Relaxed structures: Mn2FeCoN4

In Mn2FeCoN4, one Co atom in 4 was replaced by Cu or Cd. All runs used one cell of 32 atoms, in which the atoms and the lattice relaxed.

Mn2FeCoN4 (I-4), relaxed in HISS:
{"group": "I-4", "cell": {"a": 4.153, "c": 8.684}, "sites": [["Co", "2a", 0, 0, 0], ["Fe", "2c", 0, 0.5, 0.25], ["Mn", "2b", 0, 0, 0.5], ["Mn", "2d", 0, 0.5, 0.75], ["N", "8g", 0.2449, 0.7502, 0.3716]]}

Cu substituting for Co in Mn2FeCoN4 (I-4), 1 in 4, relaxed in r2SCAN:
{"group": "I-4", "cell": {"a": 5.974, "c": 16.964}, "sites": [["Co", "2b", 0, 0, 0.5], ["Co", "2c", 0, 0.5, 0.25], ["Co", "2d", 0, 0.5, 0.75], ["Cu", "2a", 0, 0, 0], ["Fe", "8g", 0.2428, 0.7543, 0.3731], ["Mn", "4e", 0, 0, 0.2473], ["Mn", "4f", 0, 0.5, 0.0039], ["Mn", "8g", 0.2457, 0.7539, 0.6262], ["N", "8g", 0.0003, 0.7546, 0.8157], ["N", "8g", 0.0004, 0.7381, 0.563], ["N", "8g", 0.0011, 0.7338, 0.0688], ["N", "8g", 0.0034, 0.24, 0.3118]]}

Cu substituting for Co in Mn2FeCoN4 (I-4), 1 in 4, relaxed in PBEsol:
{"group": "I-4", "cell": {"a": 5.954, "c": 16.822}, "sites": [["Co", "2b", 0, 0, 0.5], ["Co", "2c", 0, 0.5, 0.25], ["Co", "2d", 0, 0.5, 0.75], ["Cu", "2a", 0, 0, 0], ["Fe", "8g", 0.2425, 0.7562, 0.373], ["Mn", "4e", 0, 0, 0.2473], ["Mn", "4f", 0, 0.5, 0.0043], ["Mn", "8g", 0.2452, 0.7537, 0.6263], ["N", "8g", 0.0004, 0.7354, 0.0691], ["N", "8g", 0.0007, 0.7537, 0.8156], ["N", "8g", 0.0009, 0.7385, 0.5624], ["N", "8g", 0.0037, 0.2412, 0.3113]]}

Cu substituting for Co in Mn2FeCoN4 (I-4), 1 in 4, relaxed in HSE06:
{"group": "I-4", "cell": {"a": 5.912, "c": 17.252}, "sites": [["Co", "2b", 0, 0, 0.5], ["Co", "2c", 0, 0.5, 0.25], ["Co", "2d", 0, 0.5, 0.75], ["Cu", "2a", 0, 0, 0], ["Fe", "8g", 0.2422, 0.753, 0.3733], ["Mn", "4e", 0, 0, 0.246], ["Mn", "4f", 0, 0.5, 0.0043], ["Mn", "8g", 0.2442, 0.2459, 0.374], ["N", "8g", 0.0001, 0.2699, 0.0695], ["N", "8g", 0.0006, 0.7524, 0.8172], ["N", "8g", 0.0011, 0.2374, 0.3125], ["N", "8g", 0.0013, 0.264, 0.5634]]}

Cu substituting for Co in Mn2FeCoN4 (I-4), 1 in 4, relaxed in HISS:
{"group": "I-4", "cell": {"a": 5.89, "c": 17.449}, "sites": [["Co", "2b", 0, 0, 0.5], ["Co", "2c", 0, 0.5, 0.25], ["Co", "2d", 0, 0.5, 0.75], ["Cu", "2a", 0, 0, 0], ["Fe", "8g", 0.2429, 0.7524, 0.3742], ["Mn", "4e", 0, 0, 0.2459], ["Mn", "4f", 0, 0.5, 0.0044], ["Mn", "8g", 0.2442, 0.2464, 0.3746], ["N", "8g", 0.002, 0.7583, 0.3123], ["N", "8g", 0.0022, 0.2703, 0.0689], ["N", "8g", 0.0028, 0.7472, 0.817], ["N", "8g", 0.0034, 0.263, 0.5625]]}

Cd substituting for Co in Mn2FeCoN4 (I-4), 1 in 4, relaxed in r2SCAN:
{"group": "I-4", "cell": {"a": 6.046, "c": 16.939}, "sites": [["Cd", "2a", 0, 0, 0], ["Co", "2b", 0, 0, 0.5], ["Co", "2c", 0, 0.5, 0.25], ["Co", "2d", 0, 0.5, 0.75], ["Fe", "8g", 0.2378, 0.2403, 0.629], ["Mn", "4e", 0, 0, 0.2454], ["Mn", "4f", 0, 0.5, 0.0054], ["Mn", "8g", 0.2397, 0.7566, 0.6285], ["N", "8g", 0.0007, 0.7528, 0.8164], ["N", "8g", 0.0011, 0.7164, 0.0766], ["N", "8g", 0.0017, 0.7365, 0.5624], ["N", "8g", 0.003, 0.2374, 0.3089]]}

Cd substituting for Co in Mn2FeCoN4 (I-4), 1 in 4, relaxed in PBEsol:
{"group": "I-4", "cell": {"a": 6.029, "c": 16.764}, "sites": [["Cd", "2a", 0, 0, 0], ["Co", "2b", 0, 0, 0.5], ["Co", "2c", 0, 0.5, 0.25], ["Co", "2d", 0, 0.5, 0.75], ["Fe", "8g", 0.2342, 0.241, 0.6286], ["Mn", "4e", 0, 0, 0.2463], ["Mn", "4f", 0, 0.5, 0.0062], ["Mn", "8g", 0.2379, 0.7553, 0.6286], ["N", "8g", 0.0005, 0.7168, 0.0782], ["N", "8g", 0.0017, 0.7529, 0.8158], ["N", "8g", 0.0027, 0.7365, 0.5613], ["N", "8g", 0.0027, 0.2399, 0.3089]]}

Cd substituting for Co in Mn2FeCoN4 (I-4), 1 in 4, relaxed in HSE06:
{"group": "I-4", "cell": {"a": 5.963, "c": 17.339}, "sites": [["Cd", "2a", 0, 0, 0], ["Co", "2b", 0, 0, 0.5], ["Co", "2c", 0, 0.5, 0.25], ["Co", "2d", 0, 0.5, 0.75], ["Fe", "8g", 0.2388, 0.7578, 0.3709], ["Mn", "4e", 0, 0, 0.2441], ["Mn", "4f", 0, 0.5, 0.0055], ["Mn", "8g", 0.2411, 0.7587, 0.6283], ["N", "8g", 0.0004, 0.2829, 0.0749], ["N", "8g", 0.0012, 0.7521, 0.8183], ["N", "8g", 0.0013, 0.2646, 0.5633], ["N", "8g", 0.0014, 0.233, 0.3102]]}

Cd substituting for Co in Mn2FeCoN4 (I-4), 1 in 4, relaxed in HISS:
{"group": "I-4", "cell": {"a": 5.962, "c": 17.422}, "sites": [["Cd", "2a", 0, 0, 0], ["Co", "2b", 0, 0, 0.5], ["Co", "2c", 0, 0.5, 0.25], ["Co", "2d", 0, 0.5, 0.75], ["Fe", "8g", 0.2388, 0.7561, 0.371], ["Mn", "4e", 0, 0, 0.2435], ["Mn", "4f", 0, 0.5, 0.0056], ["Mn", "8g", 0.2405, 0.2417, 0.3725], ["N", "8g", 0.0015, 0.7628, 0.3093], ["N", "8g", 0.0023, 0.7447, 0.818], ["N", "8g", 0.0029, 0.2814, 0.0741], ["N", "8g", 0.0053, 0.2623, 0.5624]]}
